Crystal record: Lu3Mn2C6 (P63/m)

The starting structure is that of Gd3Mn2C6 (P63/m), with Gd replaced by Lu.

Method
VASP relaxed the atoms and the lattice in PBE, with PBE PAW potentials (C, Mn_pv, Lu_3), a 520 eV cutoff, Gaussian smearing of 0.1 eV and 4×4×6 k-points along the computed cell's own vectors. The spins are collinear and spin–orbit coupling is left out, so no moment has an orbital part. An atom's moment is the part within a sphere round it, so the atoms' moments needn't add up to the cell's. In a test, such moments on V to Ni lay typically 0.2 to 0.4 μB from measured ordered moments. In a test, a search of spin orders like the one below ended with antiparallel spins for three in four known antiferromagnets, and with parallel ones for seven in eight ferromagnets.

Computing times, on virtual CPUs of a shared server
Method | k-points | Work | Runs | Total CPU time
PBE (VASP) | 4×4×6 | 1 cell of 22 atoms, relaxed | 4 | 2 h
A total includes any relaxation, mostly from another method's geometry, and further runs for band edges, spin states, other properties or references, whose cells and meshes can differ.

The PBE formation energy is against the pure elements, each relaxed by the same method, and has no fitted corrections. In a test on known compounds, such values lay typically 0.05 eV per atom from measured enthalpies, and over 0.18 in one case of ten. It doesn't show whether the crystal is stable against other compounds.

Results
Net spin moment of the 22-atom cell: PBE gives 4.07 μB
Formation energy: PBE gives −0.286 eV/atom
Volume: PBE gives 12.18 Å³ per atom

In PBE the state given has parallel spins, and no gap or one of under 0.1 eV. Its spins started with sizes of 4 μB on Mn. The crystal was first relaxed from a start with parallel spins, and two other patterns of signs were then tried at that geometry. The first state is the one given. The nearest other had antiparallel spins that cancel, and lay 18 meV per atom of Mn above it. An order that wasn't tried may lie lower. The relaxation kept the symmetry of the atoms and their starting spins. Any distortions of under 0.02 Å were then averaged out.

Structure
The crystal is hexagonal (P63/m). Its 22-atom cell in extended XYZ format, in Å:
22
Lattice="7.9949 0 0 -3.9974 6.9238 0 0 0 4.8422" pbc="T T T"
C 2.984 5.557 1.211
C 4.674 5.363 3.632
C 6.305 0.194 3.632
C -2.308 6.73 1.211
C -0.677 1.56 1.211
C 1.013 1.366 3.632
C 1.787 4.902 1.211
C 4.643 3.998 3.632
C 5.138 0.904 3.632
C -1.141 6.02 1.211
C 2.211 2.022 3.632
C -0.646 2.926 1.211
Mn 0 0 0
Mn 0 0 2.421
Mn 0 4.616 1.211
Mn 3.997 2.308 3.632
Lu 5.234 0.392 1.211
Lu 2.278 4.729 3.632
Lu -1.041 2.587 3.632
Lu 5.038 4.337 1.211
Lu 1.72 2.195 1.211
Lu -1.237 6.532 3.632

Spin moments in μB, in the same order of atoms:
PBE: −0.03 −0.03 −0.03 −0.03 −0.03 −0.03 −0.02 −0.02 −0.02 −0.02 −0.02 −0.02 1.62 1.62 0.71 0.71 −0.03 −0.03 −0.03 −0.03 −0.03 −0.03